Crystal record: Hf2CrCd (P4/mmm)

This crystal was derived from Ti2CrZn (P4/mmm) by replacing Ti by Hf, then replacing Zn by Cd.

Method
Structure relaxed by r2SCAN in our DFT code. Relaxed separately: the hybrid HSE06 (our DFT code) and PBEsol (our DFT code).

Computing times, on virtual CPUs of a shared AMD EPYC server
Method | k-points | One run
r2SCAN (our DFT code) | 12×12×6 | 51 s on 1 CPU
r2SCAN (GPAW) | 12×12×6 | not given
PBEsol (our DFT code) | 12×12×6 | 28 s on 1 CPU
TM (VASP) | 12×12×6 | not given
r2SCAN+rVV10 (our DFT code) | 12×12×6 | 27 s on 1 CPU
HSE06 (our DFT code) | 11×11×6 | 36 s on 8 CPUs
RPA@r2SCAN (VASP) | n/a | not given
PBEsol+DMFT (w2dynamics) | 16×16×8 | not given
One run is the wall time to compute the 4-atom cell from scratch, at fixed geometry with those k-points, plus any analysis of its bands, orbitals and charges, which differs between methods. The RPA's time for a cell covers about twenty starts of its program, on the primitive cell and several k-meshes, which count as one run. DMFT's k-points and times are for primitive cells, which can have fewer atoms, and one run covers its bands and all the iterations of its loop.

The properties listed below are for a state with no moment on Cr. HSE06 tends to make a metal's bands too wide and its moments too large, so a GGA is often nearer to measurement. The density of states is a broadened average over interpolated bands, and can be 20% or more from the value at the Fermi level itself.

Structure
data_Hf2CrCd
_symmetry_space_group_name_H-M 'P4/mmm'
_symmetry_Int_Tables_number 123
_cell_length_a 3.268
_cell_length_b 3.268
_cell_length_c 7.049
_cell_angle_alpha 90
_cell_angle_beta 90
_cell_angle_gamma 90
loop_
_atom_site_label
_atom_site_fract_x
_atom_site_fract_y
_atom_site_fract_z
Hf1 0 0 0.2123
Cr1 0.5 0.5 0
Cd1 0.5 0.5 0.5

Properties
Property | r2SCAN | HSE06 | PBEsol
Formation energy (eV/atom) | 0.078 | 0.229 | 0.015
Volume per atom (Å³) | 18.82 | 19.13 | 18.33
Bulk modulus (GPa) | n/a | n/a | 123
Density of states within 0.4 eV of E_F (states/eV per atom) | 0.88 | 0.54 | 0.98
Shear modulus (GPa) | n/a | n/a | 46
Debye temperature from elasticity (K) | n/a | n/a | 249

It has no band gap in r2SCAN, and the states at the Fermi level are mainly Cr d and Hf d. It has none in HSE06 either. The machine-learned potential MACE-MPA-0 disagrees on the bulk modulus, giving 87 GPa. Dynamical mean-field theory (PBEsol+DMFT in w2dynamics; U = 4.5 eV and J = 0.7 eV on Cr d) describes the paramagnet at 600 K. Such results depend on U and J. The paramagnet is a Fermi liquid. It has a mass enhancement of 1.2 and no large unscreened d moment.

Stability
At 0 K, PBEsol finds no imaginary vibration at the zone centre. In r2SCAN it is unstable against its elements. The RPA's numerical error is about 5 meV per atom in a crystal with a clear gap and 15 in one without, or at times three times that, so it doesn't resolve smaller differences. Its formation energies count from magnetic elements whose own energies can be 0.1 to 0.2 eV per atom off. In RPA@r2SCAN (VASP), at the r2SCAN geometry, this crystal's formation energy from the elements is 0.016 eV/atom.